Relaxed structures: InAl2P3

In InAl2P3, one In atom in 6 (site 2 of 2) was replaced by Sn or Hf. All runs used one cell of 36 atoms, in which the atoms and the lattice relaxed.

InAl2P3 (Cm), relaxed in PBEsol (GPAW):
{"group": "Cm", "cell": {"a": 14.683, "b": 3.952, "c": 9.436, "beta": 105.67}, "sites": [["Al", "2a", 0.0525, 0, 0.6096], ["Al", "2a", 0.1077, 0, 0.2246], ["Al", "2a", 0.3929, 0, 0.2759], ["Al", "2a", 0.4476, 0, 0.89], ["In", "2a", 0.221, 0.5, 0.949], ["In", "2a", 0.2778, 0.5, 0.5522], ["P", "2a", 0.0912, 0.5, 0.0789], ["P", "2a", 0.1439, 0.5, 0.6742], ["P", "2a", 0.2634, 0, 0.3829], ["P", "2a", 0.3294, 0, 0.0179], ["P", "2a", 0.4368, 0.5, 0.7446], ["P", "2a", 0.4859, 0.5, 0.3501]]}

Sn substituting for In (site 2 of 2) in InAl2P3 (Cm), 1 in 6, relaxed in PBEsol (GPAW):
36
Lattice="-2.4763 0 9.1117 7.3338 -5.9214 0.0538 7.3338 5.9214 0.0538" pbc="T T T"
P 4.798 0 0.201
P 12.123 -1.983 0.264
P 12.123 1.983 0.264
P 8.485 0 0.75
P 8.473 -3.951 0.793
P 8.473 3.951 0.793
Al 8.333 -1.964 2.088
Al 1.001 0 2.07
Al 8.333 1.964 2.088
Al 5.079 -3.948 2.549
Al 5.079 3.948 2.549
Al 5.065 0 2.55
P 6.242 -1.97 3.246
P 6.242 1.97 3.246
P 13.562 0 3.331
P 10.211 -1.993 3.534
P 2.89 0 3.513
P 10.211 1.993 3.534
In 2.712 -1.97 5.072
Sn 10.099 0 5.102
In 2.712 1.97 5.072
Al 6.603 -1.984 5.596
Al -0.726 0 5.58
Al 6.603 1.984 5.596
P 7.771 -3.946 6.229
P 7.772 0 6.201
P 7.771 3.946 6.229
P 4.564 -1.978 6.82
P 4.564 1.978 6.82
P 11.93 0 6.958
Al 4.379 0 8.142
Al 4.382 -3.931 8.184
Al 4.382 3.931 8.184
In 0.897 -1.967 8.672
In 8.265 0 8.705
In 0.897 1.967 8.672

Hf substituting for In (site 2 of 2) in InAl2P3 (Cm), 1 in 6, spin-polarized, relaxed in PBEsol (GPAW):
36
Lattice="-2.504 0 9.0809 7.3277 -5.9337 0.0297 7.3277 5.9337 0.0297" pbc="T T T"
P 12.109 -1.985 0.212
P 4.782 0 0.186
P 12.109 1.985 0.212
P 8.472 0 0.722
P 8.458 -3.957 0.771
P 8.458 3.957 0.771
Al 8.32 -1.965 2.055
Al 1.002 0 2.059
Al 8.32 1.965 2.055
Al 5.069 -3.952 2.525
Al 5.052 0 2.53
Al 5.069 3.952 2.525
P 6.225 -1.972 3.209
P 6.225 1.972 3.209
P 13.544 0 3.251
P 10.21 -1.942 3.518
P 2.881 0 3.505
P 10.21 1.942 3.518
In 2.691 -1.987 5.044
In 2.691 1.987 5.044
Hf 10.093 0 5.062
Al -0.753 0 5.542
Al 6.578 -1.984 5.558
Al 6.578 1.984 5.558
P 7.802 0 6.105
P 7.737 -3.955 6.17
P 7.737 3.955 6.17
P 4.544 -1.974 6.784
P 4.544 1.974 6.784
P 11.875 0 6.85
Al 4.346 -3.934 8.122
Al 4.332 0 8.099
Al 4.346 3.934 8.122
In 0.86 -1.973 8.636
In 8.219 0 8.639
In 0.86 1.973 8.636
